Relaxed structures: HfCu8In3

One point defect at a time was put into HfCu8In3: Cu vacancy (site 1 of 4); Hf-on-Cu antisite (site 4 of 4); In vacancy (next to 12 Cu and 4 In). The perfect cell has 36 atoms. Its lattice was held, and the atoms relaxed.

HfCu8In3 (P3m1), relaxed in r2SCAN:
{"group": "P3m1", "cell": {"a": 4.963, "c": 8.187}, "sites": [["Cu", "1c", "2/3", "1/3", 0.4362], ["Cu", "1c", "2/3", "1/3", 0.9306], ["Cu", "3d", 0.0013, 0.5006, 0.1812], ["Cu", "3d", 0.3282, 0.1641, 0.685], ["Hf", "1a", 0, 0, 0.0012], ["In", "1a", 0, 0, 0.3683], ["In", "1b", "1/3", "2/3", 0.4951], ["In", "1b", "1/3", "2/3", 0.8725]]}

HfCu8In3 (P3m1), relaxed in PBEsol:
{"group": "P3m1", "cell": {"a": 4.937, "c": 8.152}, "sites": [["Cu", "1c", "2/3", "1/3", 0.0692], ["Cu", "1c", "2/3", "1/3", 0.5641], ["Cu", "3d", 0.0014, 0.5007, 0.8189], ["Cu", "3d", 0.3283, 0.1642, 0.315], ["Hf", "1a", 0, 0, 0.999], ["In", "1a", 0, 0, 0.6319], ["In", "1b", "1/3", "2/3", 0.1274], ["In", "1b", "1/3", "2/3", 0.5046]]}

A neutral Cu vacancy (site 1 of 4) in HfCu8In3 (P3m1), 36-atom cell, relaxed in r2SCAN:
{"group": "P31m", "cell": {"a": 8.595, "c": 8.187}, "sites": [["Cu", "1a", 0, 0, 0.436], ["Cu", "2b", "1/3", "2/3", 0.4363], ["Cu", "2b", "1/3", "2/3", 0.9296], ["Cu", "3c", 0, 0.1659, 0.6949], ["Cu", "3c", 0, 0.8354, 0.1738], ["Cu", "6d", 0.164, 0.4954, 0.6849], ["Cu", "6d", 0.1662, 0.668, 0.1801], ["Hf", "3c", 0, 0.3322, 0.0005], ["In", "3c", 0, 0.3339, 0.368], ["In", "3c", 0, 0.6678, 0.8723], ["In", "3c", 0, 0.6685, 0.4967]]}

A neutral Cu vacancy (site 1 of 4) in HfCu8In3 (P3m1), 36-atom cell, relaxed in PBEsol:
{"group": "P31m", "cell": {"a": 8.552, "c": 8.152}, "sites": [["Cu", "1a", 0, 0, 0.5638], ["Cu", "2b", "1/3", "2/3", 0.0704], ["Cu", "2b", "1/3", "2/3", 0.5643], ["Cu", "3c", 0, 0.1646, 0.8271], ["Cu", "3c", 0, 0.8343, 0.3035], ["Cu", "6d", 0.1641, 0.6686, 0.3152], ["Cu", "6d", 0.1662, 0.4981, 0.8201], ["Hf", "3c", 0, 0.6672, 0.9995], ["In", "3c", 0, 0.3313, 0.5032], ["In", "3c", 0, 0.3316, 0.1276], ["In", "3c", 0, 0.6662, 0.6321]]}

A neutral Hf-on-Cu antisite (site 4 of 4) in HfCu8In3 (P3m1), 36-atom cell, relaxed in r2SCAN:
36
Lattice="0 0 8.1867 0 8.5953 0 -7.4438 -4.2977 0" pbc="T T T"
Hf -4.872 0.075 0.039
Hf -0.019 8.48 0.039
Cu -7.434 -1.438 0.564
Cu -4.954 2.822 0.588
Cu -2.44 7.177 0.588
In -4.967 -2.862 1.058
In -2.438 1.471 1.08
In -0.011 5.674 1.08
Cu -1.297 3.614 2.516
Cu -6.196 -0.681 2.587
Cu -3.726 -0.666 2.572
Cu -1.233 -0.709 2.635
Cu -4.965 1.423 2.635
Cu -0.027 1.408 2.587
Cu -6.249 3.56 2.572
Cu -3.738 3.619 2.572
Cu -2.522 5.725 2.572
In -4.972 -2.86 3.992
In -2.478 1.461 4.139
In -0.022 5.713 4.139
Cu -0.108 2.927 4.542
Cu -2.518 -1.447 4.63
Cu -4.968 2.904 4.63
In -2.519 4.319 5.146
In -4.912 0.086 5.155
In -0.05 8.509 5.155
Hf -6.153 -2.178 6.605
Cu -2.454 0.002 6.709
Cu -6.191 2.124 6.709
Cu -3.713 2.106 6.697
Cu -1.301 2.157 6.702
Cu -0.037 4.346 6.702
Cu -1.199 6.46 6.697
Cu -4.886 4.214 6.754
Cu -3.611 6.422 6.754
Hf -2.476 4.294 8.156

A neutral Hf-on-Cu antisite (site 4 of 4) in HfCu8In3 (P3m1), 36-atom cell, relaxed in PBEsol:
36
Lattice="0 0 8.1522 0 8.5516 0 -7.4059 -4.2758 0" pbc="T T T"
Hf -4.852 0.068 0.038
Hf -0.016 8.444 0.038
Cu -7.395 -1.432 0.561
Cu -4.93 2.806 0.583
Cu -2.427 7.142 0.583
In -4.938 -2.85 1.055
In -2.428 1.461 1.071
In -0.01 5.648 1.071
Cu -1.29 3.595 2.502
Cu -6.165 -0.68 2.578
Cu -3.708 -0.665 2.558
Cu -1.227 -0.706 2.623
Cu -4.94 1.415 2.623
Cu -0.025 1.403 2.578
Cu -6.215 3.544 2.558
Cu -3.718 3.599 2.561
Cu -2.508 5.696 2.561
In -4.948 -2.844 3.98
In -2.466 1.452 4.118
In -0.022 5.686 4.118
Cu -0.111 2.915 4.529
Cu -2.507 -1.44 4.613
Cu -4.943 2.891 4.613
In -4.89 0.083 5.134
In -2.506 4.297 5.126
In -0.048 8.469 5.134
Hf -6.122 -2.166 6.581
Cu -2.442 0.002 6.681
Cu -6.16 2.114 6.681
Cu -3.697 2.09 6.67
Cu -1.296 2.149 6.676
Cu -4.856 4.194 6.724
Cu -0.04 4.323 6.676
Cu -3.592 6.384 6.724
Cu -1.19 6.432 6.67
Hf -2.463 4.273 8.124

A neutral In vacancy (next to 12 Cu and 4 In) in HfCu8In3 (P3m1), 36-atom cell, relaxed in r2SCAN:
{"group": "P31m", "cell": {"a": 8.595, "c": 8.187}, "sites": [["Cu", "3c", 0, 0.1656, 0.1777], ["Cu", "3c", 0, 0.3343, 0.9303], ["Cu", "3c", 0, 0.3424, 0.4349], ["Cu", "3c", 0, 0.5036, 0.6862], ["Cu", "6d", 0.1653, 0.5033, 0.1813], ["Cu", "6d", 0.1661, 0.8304, 0.6846], ["Hf", "3c", 0, 0.671, 0.0054], ["In", "1a", 0, 0, 0.8453], ["In", "2b", "1/3", "2/3", 0.4872], ["In", "2b", "1/3", "2/3", 0.8725], ["In", "3c", 0, 0.7012, 0.3826]]}

A neutral In vacancy (next to 12 Cu and 4 In) in HfCu8In3 (P3m1), 36-atom cell, relaxed in PBEsol:
{"group": "P31m", "cell": {"a": 8.552, "c": 8.152}, "sites": [["Cu", "3c", 0, 0.4964, 0.3132], ["Cu", "3c", 0, 0.6567, 0.5653], ["Cu", "3c", 0, 0.6659, 0.0694], ["Cu", "3c", 0, 0.8343, 0.8224], ["Cu", "6d", 0.1654, 0.6619, 0.819], ["Cu", "6d", 0.1662, 0.3356, 0.3153], ["Hf", "3c", 0, 0.329, 0.9947], ["In", "1a", 0, 0, 0.1559], ["In", "2b", "1/3", "2/3", 0.1279], ["In", "2b", "1/3", "2/3", 0.5133], ["In", "3c", 0, 0.2966, 0.6165]]}
